Relaxed structures: InAlAs2

The amount of Cd in InAlAs2 was varied, by putting it in place of one In atom (site 2 of 2) in cells of 32 and 16 atoms. In each cell the atoms and the lattice relaxed.

Cd substituting for In (site 2 of 2) in InAlAs2 (R3m), 12.5% Cd, spin-polarized, relaxed in PBEsol (VASP):
{"group": "R3m", "cell": {"a": 8.278, "c": 41.052}, "sites": [["Al", "3a", 0, 0, 0.3106], ["Al", "3a", 0, 0, 0.5648], ["Al", "9b", 0.0002, 0.5001, 0.5651], ["Al", "9b", 0.1674, 0.3347, 0.6435], ["As", "3a", 0, 0, 0.2503], ["As", "3a", 0, 0, 0.5052], ["As", "3a", 0, 0, 0.7505], ["As", "3a", 0, 0, 0.9941], ["As", "9b", 0.0013, 0.5006, 0.25], ["As", "9b", 0.0066, 0.5033, 0.7508], ["As", "9b", 0.1669, 0.3337, 0.329], ["As", "9b", 0.1669, 0.3338, 0.8386], ["Cd", "3a", 0, 0, 0.0568], ["In", "3a", 0, 0, 0.8143], ["In", "9b", 0.0038, 0.5019, 0.0601], ["In", "9b", 0.1671, 0.3341, 0.1474]]}

Cd substituting for In (site 2 of 2) in InAlAs2 (R3m), 25% Cd, relaxed in PBEsol (VASP):
16
Lattice="2.0628 -3.5729 0 -4.1256 0 0 -2.0628 1.191 -27.4941" pbc="T T T"
As 0 -2.382 -27.263
Al -2.063 -1.191 -26.527
As -2.063 -1.191 -24.036
Al -4.126 0 -23.294
As -4.126 0 -20.827
In 0 -2.382 -19.832
As 0 -2.382 -17.212
In -2.063 -1.191 -16.205
As -2.063 -1.191 -13.572
Al -4.126 0 -12.809
As -4.126 0 -10.345
Al 0 -2.382 -9.573
As 0 -2.382 -7.129
In -2.063 -1.191 -6.082
As -2.063 -1.191 -3.498
Cd -4.126 0 -2.371
